Relaxed structures from a DFT study of interstitial C in CdS (F-43m)

They can include metastable forms and reference structures, such as a clean host or a free molecule. Learned potentials proposed many of the starting structures, and made any amorphous part.

A periodic cell (CCd27S27, charge +2), relaxed in r2SCAN:
55
Lattice="-8.8163 0 8.8163 0 8.8163 8.8163 -8.8163 8.8163 0" pbc="T T T"
Cd -6.121 6.189 0.137
Cd -0.315 2.764 2.64
Cd -2.942 0.15 2.833
Cd -5.961 8.683 2.808
Cd -5.877 2.99 2.892
Cd -2.942 5.892 2.95
S -7.383 7.271 4.335
S -4.403 4.413 4.369
S -10.277 10.317 4.421
Cd -11.592 6.135 5.646
Cd -5.877 5.876 5.832
Cd -8.852 8.722 5.794
Cd -5.593 10.723 5.85
Cd -5.865 0.191 5.873
Cd -2.93 3.028 5.861
Cd -2.766 8.584 5.874
S -7.344 4.393 7.293
S -4.37 7.266 7.336
S -10.193 13.216 7.32
S -10.277 7.332 7.369
S -7.374 10.014 7.386
S -13.166 10.364 7.356
Cd -8.727 11.713 8.731
Cd -5.871 2.997 8.775
Cd -8.772 5.85 8.766
Cd -11.727 8.876 8.792
Cd -11.704 14.636 8.811
Cd -8.97 0.218 8.851
Cd -5.85 8.641 8.891
S -10.393 4.44 10.153
S -13.15 7.333 10.228
S -10.182 10.267 10.231
S -4.456 10.353 10.158
S -7.352 13.238 10.216
S -16.142 10.356 10.301
S -13.184 13.174 10.3
S -10.317 16.211 10.256
S -7.34 7.206 10.359
Cd -8.769 8.815 11.737
Cd -11.701 11.677 11.698
Cd -8.886 14.659 11.676
Cd -14.426 14.822 11.69
S -12.961 9.844 12.951
S -10.111 7.195 13.176
S -7.355 10.343 13.167
S -10.341 13.209 13.187
S -13.193 16.371 13.197
S -15.533 13.532 13.881
Cd -8.832 11.78 14.647
C -14.338 12.872 14.881
Cd -17.573 14.88 14.936
S -10.422 10.374 16.077
S -13.398 13.667 16.061
S -16.203 16.491 16.24
Cd -11.922 11.874 17.459

A periodic cell (CCd27S27, charge +4), relaxed in r2SCAN:
55
Lattice="-8.8163 0 8.8163 0 8.8163 8.8163 -8.8163 8.8163 0" pbc="T T T"
Cd -0.053 0.043 0.051
Cd -2.681 2.701 0.202
Cd -6.037 6.042 0.159
Cd -2.676 0.218 2.693
Cd -0.178 2.696 2.693
Cd -8.732 5.84 2.913
Cd -5.839 8.731 2.917
Cd -5.847 2.967 2.964
Cd -2.96 5.859 2.973
S -4.389 4.387 4.401
S -7.312 7.303 4.385
S -10.242 10.265 4.455
Cd -8.734 2.914 5.835
Cd -2.918 8.744 5.847
Cd -2.956 2.964 5.859
Cd -11.271 5.9 5.883
Cd -5.853 5.856 5.86
Cd -8.746 8.738 5.854
Cd -5.91 11.262 5.895
Cd -6.044 0.156 6.04
Cd -0.156 6.043 6.034
S -7.311 4.364 7.315
S -4.377 7.307 7.32
S -13.163 10.24 7.303
S -10.248 13.168 7.31
S -10.224 7.414 7.434
S -7.429 10.202 7.438
Cd -5.835 2.907 8.731
Cd -8.742 5.84 8.739
Cd -2.91 5.842 8.738
Cd -5.84 8.746 8.753
Cd -11.763 8.856 8.86
Cd -8.854 11.764 8.856
S -7.437 7.425 10.214
S -13.165 13.157 10.209
S -10.253 4.447 10.277
S -13.164 7.297 10.26
S -16.085 10.266 10.282
S -10.299 10.295 10.297
S -4.439 10.263 10.262
S -7.301 13.163 10.256
S -10.285 16.086 10.293
Cd -5.896 5.9 11.256
Cd -11.751 11.748 11.745
Cd -8.86 8.863 11.761
S -10.257 7.311 13.174
S -13.169 10.208 13.168
S -7.303 10.247 13.165
S -10.212 13.156 13.162
S -15.654 13.526 13.537
S -13.539 15.62 13.523
C -14.261 14.24 14.246
S -13.553 13.529 15.636
S -10.281 10.278 16.095
S -16.228 16.224 16.232

A periodic cell (CCd27S27), relaxed in r2SCAN:
55
Lattice="-8.8163 0 8.8163 0 8.8163 8.8163 -8.8163 8.8163 0" pbc="T T T"
Cd -5.943 8.566 2.841
Cd -3 5.858 2.955
Cd -0.338 3.245 3.118
S -4.43 4.324 4.394
S -7.427 7.214 4.402
S -10.315 10.225 4.364
Cd -5.923 11.633 5.748
Cd -5.872 5.862 5.82
Cd -8.833 8.754 5.84
Cd -2.946 8.801 5.872
Cd -11.775 11.681 5.861
Cd -0.047 5.947 5.969
S -7.445 4.402 7.205
S -10.338 7.29 7.285
S -4.427 7.3 7.319
S -13.267 10.22 7.322
S -7.391 10.231 7.304
S -10.323 13.171 7.318
Cd -5.69 3.231 8.497
Cd -3.02 11.671 8.717
Cd -5.911 14.606 8.726
Cd -8.859 5.835 8.771
Cd -2.858 5.946 8.779
Cd -11.778 8.752 8.794
Cd -5.925 8.764 8.771
Cd -8.85 11.713 8.784
Cd -17.502 8.974 8.963
S -10.44 4.412 10.177
S -13.211 7.2 10.191
S -7.388 7.275 10.248
S -10.326 10.23 10.246
S -4.462 10.229 10.245
S -7.384 13.174 10.248
S -13.141 13.286 10.234
S -10.248 16.183 10.267
C -16.054 9.802 10.388
S -15.734 11.393 10.737
Cd -5.916 5.825 11.727
Cd -8.861 8.764 11.713
Cd -2.988 8.765 11.693
Cd -11.875 11.638 11.715
Cd -5.921 11.719 11.712
Cd -8.901 14.608 11.722
S -10.317 7.3 13.208
S -13.283 10.103 13.16
S -7.388 10.232 13.175
S -10.382 13.121 13.16
S -13.267 16.123 13.189
S -16.229 13.288 13.315
Cd -8.913 11.67 14.624
Cd -11.807 14.63 14.64
Cd -5.946 8.764 14.653
S -13.294 13.12 16.056
S -10.277 10.204 16.178
S -16.189 16.185 16.211

A periodic cell (CCd27S27, atomic moments summing to 1.1 μB), relaxed in r2SCAN:
55
Lattice="-8.8163 0 8.8163 0 8.8163 8.8163 -8.8163 8.8163 0" pbc="T T T"
Cd -0.222 2.73 2.747
Cd -5.819 2.945 2.927
Cd -8.765 5.881 2.936
S -4.351 4.406 4.403
S -7.294 7.35 4.403
S -10.34 10.184 4.43
Cd -8.751 2.946 5.865
Cd -11.638 5.918 5.883
Cd -5.821 5.89 5.868
Cd -14.634 8.806 5.857
Cd -8.713 8.878 5.878
Cd -11.739 11.739 5.891
Cd -0.255 6.101 6.109
S -7.281 4.404 7.339
S -10.162 7.373 7.35
S -4.374 7.367 7.345
S -7.2 10.359 7.272
S -13.19 10.251 7.364
S -10.355 13.202 7.445
Cd -11.693 2.918 8.81
Cd -14.638 5.872 8.829
Cd -8.7 5.918 8.816
Cd -17.561 8.819 8.825
Cd -11.671 8.814 8.805
Cd -5.866 8.845 8.798
Cd -14.629 11.771 8.811
Cd -8.717 11.761 8.751
Cd -2.962 5.913 8.864
S -10.258 4.456 10.222
S -10.158 10.262 10.236
S -7.214 7.305 10.328
S -13.168 7.358 10.271
S -16.103 10.286 10.293
S -4.363 10.281 10.268
S -13.144 13.187 10.284
S -7.297 13.219 10.28
S -10.229 16.161 10.278
Cd -11.711 5.889 11.749
Cd -8.708 8.814 11.724
Cd -11.627 11.731 11.688
Cd -11.762 17.584 11.724
Cd -14.632 8.813 11.765
Cd -14.567 14.625 11.816
S -10.279 7.422 13.183
S -13.092 10.253 13.161
S -7.279 10.281 13.222
S -10.224 13.213 13.215
C -15.415 13.245 13.258
S -13.14 16.159 13.253
S -17.024 12.946 13.542
Cd -14.392 11.827 14.64
Cd -11.717 8.847 14.715
S -10.208 10.279 16.166
S -13.08 13.284 16.217
S -16.108 16.156 16.171

A periodic cell (CCd27S27, charge -2), relaxed in r2SCAN:
55
Lattice="-8.8163 0 8.8163 0 8.8163 8.8163 -8.8163 8.8163 0" pbc="T T T"
Cd -2.949 2.948 0.031
Cd -0.429 0.433 0.469
Cd -0.022 2.936 2.946
Cd -3.317 0.116 3.304
S -7.289 7.32 4.282
S -4.382 4.381 4.373
S -10.297 10.289 4.428
Cd -8.784 3.017 5.774
Cd -5.81 5.917 5.816
Cd -8.764 8.775 5.779
Cd -11.838 11.701 5.92
S -10.184 13.077 7.163
S -7.283 4.43 7.296
S -10.249 7.314 7.269
S -4.27 7.322 7.288
S -13.32 10.177 7.296
S -7.242 10.203 7.253
S -8.589 15.873 8.521
Cd -11.22 14.911 8.607
Cd -8.736 11.729 8.727
Cd -8.767 5.89 8.773
Cd -11.767 8.792 8.751
Cd -5.771 8.768 8.767
Cd -14.561 11.834 8.784
S -12.974 13.306 10.085
S -13.202 7.213 10.154
S -10.197 10.198 10.202
S -7.21 13.124 10.182
S -10.247 4.41 10.26
S -7.255 7.307 10.254
S -4.441 10.305 10.301
S -16.063 10.387 10.293
S -10.694 16.316 10.699
Cd -8.691 14.864 11.314
Cd -14.605 8.757 11.611
Cd -11.639 11.792 11.626
Cd -14.47 14.651 11.633
Cd -11.731 5.916 11.745
Cd -8.755 8.777 11.763
Cd -5.948 11.738 11.805
S -15.932 13.049 13.015
S -10.121 13.294 13.018
S -13.033 10.173 13.067
S -10.131 7.198 13.217
S -7.312 10.207 13.295
S -13.457 16.119 13.449
Cd -11.66 14.667 14.506
Cd -11.565 8.757 14.629
Cd -14.534 11.606 14.56
Cd -17.199 14.562 14.599
Cd -15.175 17.37 15.11
S -13.039 13.08 15.977
S -10.278 10.397 16.102
C -16.134 15.71 16.102
Cd -14.622 14.631 17.231

A periodic cell (CCd27S27, charge -1, atomic moments summing to 0.6 μB), relaxed in r2SCAN:
55
Lattice="-8.8163 0 8.8163 0 8.8163 8.8163 -8.8163 8.8163 0" pbc="T T T"
Cd -2.983 2.987 0.008
Cd -0.288 0.48 0.365
Cd -0.042 2.961 2.93
Cd -3.152 0.068 3.13
S -7.3 7.332 4.338
S -4.382 4.4 4.364
S -10.28 10.29 4.408
Cd -8.755 2.963 5.815
Cd -5.812 5.906 5.834
Cd -8.773 8.806 5.817
Cd -2.968 2.924 5.883
S -10.207 13.15 7.227
S -7.29 4.422 7.304
S -10.249 7.32 7.282
S -4.304 7.321 7.319
S -13.25 10.221 7.292
S -7.272 10.245 7.285
S -8.399 15.948 8.315
Cd -11.476 14.76 8.73
Cd -5.766 2.995 8.757
Cd -8.769 5.892 8.775
Cd -11.754 8.793 8.758
Cd -5.804 8.793 8.772
Cd -8.768 11.744 8.758
S -13.24 7.232 10.136
S -10.266 4.421 10.242
S -10.206 10.2 10.221
S -13.039 13.236 10.167
S -7.283 13.187 10.228
S -7.27 7.315 10.253
S -4.432 10.311 10.282
S -16.034 10.418 10.337
S -10.501 16.264 10.525
Cd -14.63 8.745 11.637
Cd -14.532 14.666 11.65
Cd -8.773 14.749 11.59
Cd -11.742 5.92 11.721
Cd -11.67 11.717 11.672
Cd -8.752 8.778 11.767
Cd -5.93 11.748 11.781
S -15.949 13.047 13.025
S -13.065 10.132 13.117
S -10.192 13.212 13.113
S -10.135 7.198 13.219
S -7.292 10.209 13.276
S -13.333 16.137 13.324
Cd -14.561 11.602 14.567
Cd -17.272 14.502 14.582
Cd -11.683 14.68 14.564
Cd -11.58 8.719 14.657
Cd -14.932 17.41 14.974
C -16.03 15.782 15.898
S -13.133 13.135 15.998
S -10.324 10.399 16.108
Cd -14.699 14.609 17.325

A periodic cell (CCd27S27, charge +1, atomic moments summing to 0.6 μB), relaxed in r2SCAN:
55
Lattice="-8.8163 0 8.8163 0 8.8163 8.8163 -8.8163 8.8163 0" pbc="T T T"
Cd -8.767 8.759 0.054
Cd -3.018 5.889 2.927
Cd -5.896 8.567 2.916
Cd -0.433 3.305 3.252
S -4.434 4.354 4.383
S -7.449 7.259 4.383
S -10.335 10.21 4.384
Cd -5.89 5.889 5.802
Cd -5.915 11.653 5.81
Cd -2.97 2.887 5.851
Cd -0.053 5.929 5.934
Cd -8.844 8.773 5.874
Cd -2.945 8.805 5.872
S -7.428 4.419 7.235
S -10.341 7.289 7.291
S -4.432 7.306 7.312
S -13.251 10.209 7.301
S -7.388 10.236 7.318
S -10.324 13.178 7.315
Cd -5.562 3.304 8.392
Cd -5.902 14.578 8.741
Cd -8.854 5.877 8.777
Cd -2.886 5.931 8.771
Cd -11.757 8.773 8.788
Cd -5.915 8.775 8.775
Cd -8.85 11.719 8.784
Cd -2.992 11.67 8.755
S -10.401 4.422 10.201
S -13.248 7.257 10.179
S -7.385 7.299 10.249
S -10.316 10.235 10.246
S -4.458 10.239 10.25
C -16.137 9.725 10.313
S -7.382 13.172 10.251
S -13.172 13.262 10.257
S -10.286 16.139 10.304
S -15.83 11.26 10.626
Cd -5.919 5.87 11.72
Cd -8.858 8.775 11.719
Cd -3.014 8.774 11.703
Cd -11.822 11.655 11.72
Cd -5.916 11.723 11.718
Cd -8.89 14.579 11.732
S -10.323 7.305 13.201
S -13.287 10.155 13.162
S -7.382 10.238 13.176
S -10.36 13.117 13.193
S -13.256 16.111 13.196
S -16.199 13.26 13.279
Cd -5.933 8.773 14.624
Cd -8.877 11.67 14.643
Cd -11.801 14.626 14.648
S -13.259 13.117 16.086
S -10.253 10.202 16.198
S -16.15 16.138 16.166

A periodic cell (CCd27S27, charge +3, atomic moments summing to 0.5 μB), relaxed in r2SCAN:
55
Lattice="-8.8163 0 8.8163 0 8.8163 8.8163 -8.8163 8.8163 0" pbc="T T T"
Cd -0.03 0.028 0.03
Cd -5.969 5.97 0.06
Cd -2.703 2.721 0.186
Cd -2.691 0.203 2.706
Cd -0.167 2.719 2.714
Cd -8.738 5.839 2.913
Cd -5.843 8.735 2.916
Cd -5.879 2.97 2.971
Cd -2.968 5.893 2.975
S -4.387 4.386 4.397
S -7.319 7.306 4.39
S -10.252 10.271 4.455
Cd -8.736 2.907 5.839
Cd -2.916 8.744 5.848
Cd -2.964 2.968 5.886
Cd -11.346 5.881 5.876
Cd -5.854 5.854 5.859
Cd -8.752 8.746 5.866
Cd -5.891 11.346 5.882
Cd -5.957 0.046 5.954
Cd -0.062 5.971 5.968
S -7.316 4.369 7.32
S -4.382 7.308 7.325
S -13.184 10.238 7.303
S -10.25 13.182 7.312
S -10.235 7.399 7.417
S -7.41 10.22 7.419
Cd -5.837 2.902 8.734
Cd -2.91 5.84 8.744
Cd -8.748 5.853 8.747
Cd -5.851 8.753 8.756
Cd -11.768 8.852 8.853
Cd -8.85 11.768 8.853
S -7.417 7.408 10.228
S -13.168 13.153 10.206
S -10.265 4.452 10.283
S -13.188 7.301 10.256
S -16.098 10.27 10.286
S -10.296 10.29 10.294
S -4.443 10.269 10.269
S -7.304 13.18 10.255
S -10.283 16.096 10.29
Cd -5.884 5.882 11.334
Cd -8.853 8.857 11.765
Cd -11.755 11.75 11.752
S -10.253 7.311 13.194
S -13.17 10.2 13.17
S -7.303 10.242 13.186
S -10.206 13.153 13.167
S -15.694 13.542 13.547
S -13.537 15.671 13.528
C -14.276 14.269 14.265
S -13.559 13.545 15.682
S -10.285 10.278 16.106
S -16.223 16.224 16.225

A periodic cell (CCd27S27, charge +2), relaxed in r2SCAN:
55
Lattice="-8.8163 0 8.8163 0 8.8163 8.8163 -8.8163 8.8163 0" pbc="T T T"
Cd -2.977 3.127 0.231
Cd -5.911 8.809 2.9
Cd -5.821 2.896 2.992
Cd -0.238 3.141 2.993
S -7.411 7.405 4.325
S -10.311 10.271 4.342
S -4.407 4.471 4.404
Cd -2.999 2.898 5.818
Cd -8.581 3.13 5.84
Cd -5.803 6.085 5.792
Cd -8.851 14.494 5.753
Cd -11.751 5.886 5.882
Cd -2.947 8.773 5.865
Cd -8.841 8.872 5.864
Cd -5.885 11.697 5.884
S -7.3 4.676 7.299
S -10.325 7.404 7.308
S -13.292 10.273 7.322
S -7.351 10.266 7.35
S -10.322 13.139 7.312
S -4.337 7.397 7.411
Cd -5.828 3.144 8.578
C -8.799 1.012 8.846
Cd -8.816 6.066 8.815
Cd -11.769 8.875 8.79
Cd -5.868 8.875 8.84
Cd -8.818 11.746 8.815
Cd -11.888 14.488 8.78
Cd -5.746 14.49 8.846
Cd -8.817 16.478 8.845
S -16.524 10.586 9.917
S -13.302 7.402 10.219
S -10.328 4.668 10.327
S -7.307 7.403 10.325
S -10.283 10.267 10.28
S -4.339 10.269 10.31
S -13.314 13.099 10.336
S -7.311 13.14 10.319
S -10.47 15.745 10.471
Cd -11.748 11.699 11.747
Cd -11.747 17.552 11.746
Cd -5.883 5.888 11.75
Cd -11.834 6.08 11.821
Cd -8.792 8.877 11.762
Cd -8.782 14.484 11.889
S -16.114 13.102 13.14
S -13.233 10.222 13.214
S -13.228 16.125 13.231
S -10.22 7.394 13.29
S -7.321 10.271 13.291
S -10.334 13.092 13.321
Cd -14.713 17.554 14.711
S -15.998 15.762 16
S -13.131 13.093 16.116
S -9.879 10.56 16.563

A periodic cell (CCd64S64, charge +2), relaxed in r2SCAN:
129
Lattice="-11.755 0 11.755 0 11.755 11.755 -11.755 11.755 0" pbc="T T T"
Cd -3.037 3.021 0.014
Cd -0.151 0.198 0.112
Cd -9.041 9.132 0.173
Cd -2.975 0.025 2.949
Cd -0.035 2.947 2.924
Cd -8.833 5.896 2.94
Cd -8.84 11.73 2.922
Cd -5.873 8.795 2.96
S -4.425 4.43 4.402
S -7.364 7.346 4.404
S -10.307 10.264 4.379
S -13.247 13.248 4.413
Cd -0.24 5.576 5.642
Cd -8.869 14.451 5.718
Cd -5.811 0.156 5.794
Cd -11.823 11.691 5.832
Cd -8.82 2.975 5.87
Cd -2.979 2.95 5.876
Cd -5.901 5.888 5.883
Cd -8.845 8.812 5.872
Cd -2.937 8.8 5.924
Cd -5.857 11.677 5.853
S -10.304 7.343 7.341
S -13.274 10.257 7.342
S -7.351 10.262 7.331
S -10.322 13.139 7.306
S -7.357 4.423 7.352
S -4.42 7.343 7.355
S -16.157 13.269 7.383
S -13.238 16.138 7.407
Cd -17.474 9.072 8.623
Cd -8.813 0.162 8.839
Cd -11.786 2.971 8.827
Cd -5.865 3.017 8.835
Cd -8.833 5.894 8.814
Cd -2.954 5.928 8.838
Cd -11.774 8.808 8.801
Cd -5.892 8.82 8.826
Cd -14.718 11.744 8.808
Cd -8.827 11.711 8.799
Cd -2.888 11.699 8.844
Cd -11.862 14.494 8.783
Cd -5.732 14.458 8.808
Cd -8.655 16.546 8.798
Cd -0.009 9.048 9.049
S -10.298 4.418 10.285
S -13.246 7.334 10.271
S -7.344 7.334 10.286
S -16.165 10.302 10.337
S -10.296 10.258 10.275
S -4.39 10.257 10.293
S -13.277 13.135 10.338
S -7.34 13.157 10.282
S -19.074 13.307 10.317
S -16.121 16.188 10.309
S -13.165 19.114 10.276
S -10.4 15.854 10.367
Cd -11.778 5.872 11.74
Cd -8.814 8.807 11.737
Cd -11.708 17.608 11.707
Cd -8.824 2.999 11.774
Cd -5.871 5.888 11.756
Cd -14.682 8.791 11.762
Cd -11.764 11.686 11.77
Cd -5.867 11.703 11.78
Cd -17.629 11.833 11.766
Cd -14.671 14.707 11.773
Cd -14.685 20.557 11.773
Cd -8.815 14.5 11.859
S -16.251 7.328 13.145
S -7.414 16.192 13.146
S -13.258 4.429 13.23
S -10.29 7.331 13.207
S -7.343 10.236 13.246
S -19.047 10.313 13.243
S -16.122 13.229 13.237
S -4.445 13.241 13.223
S -19.079 16.178 13.245
S -13.163 16.156 13.204
S -16.136 19.079 13.234
S -10.29 19.115 13.183
S -13.253 22.062 13.24
S -13.227 10.228 13.253
S -10.311 13.1 13.3
S -22.024 13.275 13.259
Cd -5.902 14.764 14.645
Cd -14.756 5.912 14.657
Cd -8.802 5.909 14.659
Cd -11.72 8.79 14.69
Cd -14.678 11.741 14.697
Cd -8.79 11.684 14.746
Cd -17.601 14.698 14.683
Cd -11.738 14.676 14.697
Cd -14.651 17.596 14.67
Cd -17.6 20.54 14.695
Cd -11.794 20.557 14.682
S -19.031 13.118 16.075
S -7.367 13.281 16.116
S -21.99 16.138 16.148
S -16.126 16.15 16.147
S -10.292 16.176 16.144
S -13.228 7.338 16.166
S -16.117 10.229 16.152
S -10.288 10.225 16.233
S -13.205 13.202 16.154
S -19.101 19.082 16.202
S -13.232 19.087 16.156
S -16.183 22.047 16.173
Cd -11.745 11.781 17.646
Cd -14.674 14.674 17.612
Cd -17.622 17.579 17.615
Cd -11.76 17.627 17.631
Cd -14.71 20.545 17.603
Cd -20.344 20.749 17.589
S -18.902 15.738 18.846
S -16.057 13.088 19.041
S -13.159 10.243 19.107
S -10.31 13.281 19.092
S -13.251 16.168 19.089
S -16.215 19.09 19.097
S -19.057 22.257 19.096
S -21.474 19.387 19.741
Cd -14.704 17.629 20.558
C -20.293 18.717 20.76
S -19.318 19.488 21.927
S -13.317 13.313 22.044
S -16.272 16.191 21.977
S -22.092 22.34 22.141
Cd -17.743 17.661 23.417

A periodic cell (CCd64S64, charge +4), relaxed in r2SCAN:
129
Lattice="-11.755 0 11.755 0 11.755 11.755 -11.755 11.755 0" pbc="T T T"
Cd -0.113 0.108 0.108
Cd -9 9.008 0.192
Cd -5.519 5.509 0.312
Cd -0.02 2.916 2.915
Cd -2.952 5.881 2.935
Cd -11.75 8.805 2.943
Cd -8.814 5.886 2.983
Cd -5.897 8.808 2.982
Cd -8.818 11.756 2.953
S -4.419 4.387 4.391
S -7.35 7.339 4.415
S -10.279 10.268 4.386
S -13.251 13.217 4.4
Cd -5.517 0.317 5.506
Cd -0.342 5.517 5.515
Cd -14.591 8.801 5.835
Cd -11.753 11.739 5.832
Cd -8.811 14.6 5.846
Cd -2.949 2.936 5.882
Cd -8.814 2.983 5.884
Cd -11.73 5.865 5.864
Cd -5.886 5.864 5.865
Cd -8.826 8.812 5.884
Cd -3.003 8.8 5.878
Cd -5.884 11.722 5.86
S -7.351 4.412 7.34
S -10.284 7.329 7.332
S -4.432 7.333 7.334
S -13.201 10.271 7.331
S -7.346 10.27 7.329
S -10.283 13.19 7.324
S -16.161 13.207 7.379
S -13.227 16.141 7.383
Cd -11.75 2.945 8.804
Cd -5.894 2.98 8.803
Cd -14.591 5.838 8.797
Cd -8.826 5.884 8.812
Cd -3.002 5.879 8.798
Cd -11.726 8.801 8.799
Cd -5.904 8.808 8.807
Cd -8.82 11.711 8.795
Cd -2.97 11.734 8.791
Cd -14.592 11.774 8.789
Cd -11.754 14.6 8.793
Cd -5.855 14.585 8.795
Cd -17.089 8.867 8.862
Cd -8.844 17.143 8.865
Cd -9.002 0.193 9.007
Cd -0.207 9.023 9.018
S -10.279 4.383 10.271
S -13.2 7.327 10.272
S -7.346 7.327 10.272
S -10.289 10.272 10.273
S -4.406 10.262 10.263
S -19.071 13.223 10.285
S -13.217 13.225 10.303
S -7.348 13.187 10.264
S -16.157 16.14 10.274
S -13.229 19.057 10.261
S -16.043 10.395 10.4
S -10.384 16.068 10.377
Cd -11.753 5.832 11.739
Cd -5.883 5.861 11.72
Cd -8.819 8.797 11.709
Cd -2.968 8.791 11.732
Cd -11.748 11.733 11.731
Cd -5.86 11.735 11.733
Cd -2.923 14.645 11.734
Cd -8.816 2.953 11.755
Cd -14.589 8.79 11.771
Cd -17.631 11.815 11.813
Cd -8.808 14.591 11.753
Cd -14.695 14.695 11.754
Cd -11.815 17.638 11.804
S -13.252 4.398 13.219
S -10.283 7.322 13.191
S -16.161 7.385 13.212
S -19.071 10.285 13.226
S -13.217 10.302 13.227
S -7.349 10.263 13.189
S -22.024 13.234 13.237
S -16.144 13.241 13.242
S -10.314 13.215 13.214
S -4.425 13.219 13.221
S -19.075 16.136 13.204
S -13.238 16.146 13.233
S -7.396 16.15 13.203
S -16.148 19.056 13.19
S -10.275 19.065 13.213
S -13.238 21.991 13.214
Cd -8.81 5.848 14.599
Cd -11.754 8.794 14.598
Cd -5.854 8.798 14.583
Cd -2.922 11.735 14.644
Cd -8.808 11.756 14.589
Cd -14.695 11.755 14.692
Cd -17.619 14.699 14.698
Cd -11.761 14.692 14.689
Cd -5.913 14.684 14.68
Cd -14.7 17.615 14.69
S -13.23 7.383 16.14
S -16.157 10.274 16.142
S -10.387 10.378 16.069
S -19.076 13.203 16.138
S -13.24 13.234 16.144
S -7.395 13.203 16.15
S -21.991 16.138 16.14
S -10.279 16.142 16.143
S -19.057 19.053 16.095
S -13.197 19.061 16.131
S -16.142 21.965 16.129
S -16.169 16.168 16.169
Cd -8.84 8.871 17.141
Cd -11.817 11.808 17.635
Cd -14.701 14.692 17.613
Cd -17.617 17.62 17.616
S -13.231 10.263 19.056
S -16.15 13.19 19.056
S -10.277 13.213 19.065
S -19.057 16.095 19.052
S -13.198 16.129 19.062
S -16.087 19.052 19.052
S -21.499 19.438 19.439
S -19.395 21.532 19.433
C -20.109 20.147 20.148
S -19.396 19.431 21.534
S -13.239 13.213 21.993
S -16.141 16.126 21.964
S -22.133 22.134 22.135

A periodic cell (CCd64S64, atomic moments summing to 1.1 μB), relaxed in r2SCAN:
129
Lattice="-11.755 0 11.755 0 11.755 11.755 -11.755 11.755 0" pbc="T T T"
Cd -2.925 2.933 0.012
Cd -5.837 5.859 0.033
Cd -11.749 11.767 0.024
Cd -2.935 0.005 2.937
Cd -8.818 5.882 2.938
Cd -2.972 5.863 2.903
Cd -5.883 8.824 2.94
Cd -8.809 11.747 2.949
Cd -11.745 14.679 2.937
S -4.423 4.4 4.397
S -7.347 7.347 4.408
S -10.289 10.282 4.41
S -13.224 13.22 4.408
Cd -0.295 5.651 5.686
Cd -8.816 2.942 5.88
Cd -3.032 2.853 5.856
Cd -11.751 5.877 5.876
Cd -5.879 5.879 5.877
Cd -14.692 8.814 5.879
Cd -8.817 8.816 5.878
Cd -2.952 8.822 5.879
Cd -11.754 11.756 5.882
Cd -8.814 14.692 5.896
S -7.345 4.407 7.348
S -10.284 7.344 7.347
S -4.409 7.348 7.346
S -13.22 10.283 7.348
S -7.347 10.285 7.344
S -16.197 13.184 7.379
S -10.291 13.229 7.35
S -13.364 16.042 7.37
Cd -11.752 2.938 8.816
Cd -5.9 2.925 8.827
Cd -14.688 5.881 8.811
Cd -8.816 5.878 8.816
Cd -2.977 5.864 8.832
Cd -17.589 8.847 8.826
Cd -11.75 8.817 8.817
Cd -5.88 8.82 8.816
Cd -14.659 11.773 8.829
Cd -8.816 11.758 8.812
Cd -2.986 11.807 8.835
Cd -11.72 14.747 8.823
Cd -5.844 14.673 8.835
Cd -0.314 9.026 9.061
S -10.208 16.237 10.216
S -10.284 4.405 10.287
S -13.216 7.343 10.287
S -7.345 7.344 10.284
S -16.118 10.302 10.306
S -10.281 10.286 10.283
S -4.431 10.303 10.295
S -19.12 13.204 10.296
S -13.189 13.25 10.286
S -7.356 13.233 10.283
S -16.193 16.141 10.304
S -13.375 19.083 10.413
Cd -8.836 14.729 11.725
Cd -11.725 17.634 11.703
Cd -8.817 2.937 11.753
Cd -11.751 5.878 11.755
Cd -5.899 5.866 11.764
Cd -14.66 8.826 11.77
Cd -8.815 8.817 11.751
Cd -3.043 8.846 11.847
Cd -17.628 11.751 11.754
Cd -11.74 11.771 11.754
Cd -5.904 11.774 11.763
Cd -14.69 14.692 11.756
Cd -8.818 20.557 11.762
S -13.211 4.402 13.233
S -10.281 7.344 13.223
S -16.155 7.371 13.225
S -19.106 10.286 13.222
S -13.189 10.294 13.237
S -7.359 10.29 13.225
S -22.03 13.219 13.235
S -16.156 13.217 13.223
S -10.26 13.227 13.221
S -4.411 13.225 13.226
S -19.118 16.148 13.237
S -13.19 16.16 13.195
S -7.353 16.165 13.221
S -10.293 19.097 13.22
S -13.227 22.042 13.229
S -16.204 19.07 13.265
Cd -8.813 5.892 14.698
Cd -11.712 8.835 14.704
Cd -5.882 8.839 14.694
Cd -8.833 11.739 14.714
Cd -14.684 11.757 14.692
Cd -17.627 14.689 14.691
Cd -11.741 14.696 14.678
Cd -5.898 14.691 14.684
Cd -14.659 17.622 14.67
Cd -11.757 20.568 14.693
S -13.283 7.375 16.095
S -16.117 16.137 16.135
S -19.047 19.077 16.125
S -10.231 10.228 16.224
S -16.166 10.293 16.157
S -19.108 13.229 16.161
S -13.19 13.21 16.152
S -7.356 13.224 16.16
S -22.043 16.16 16.171
S -10.283 16.162 16.162
S -13.221 19.097 16.162
S -16.15 22.044 16.159
Cd -11.716 11.746 17.619
Cd -17.639 11.757 17.625
Cd -5.877 11.759 17.612
Cd -14.66 14.68 17.62
Cd -17.585 17.616 17.592
Cd -20.454 20.521 17.682
S -13.292 10.365 19.082
S -16.163 13.233 19.075
S -10.282 13.222 19.105
S -19.011 16.105 19.062
S -13.217 16.158 19.102
C -21.323 19.118 19.116
S -16.16 19.096 19.1
S -19.043 22.078 19.124
S -22.939 18.835 19.389
Cd -20.331 17.681 20.533
Cd -8.817 11.742 20.556
S -13.215 13.22 22.049
S -16.138 16.154 22.05
S -19.006 19.143 22.111
S -22.048 22.038 22.052
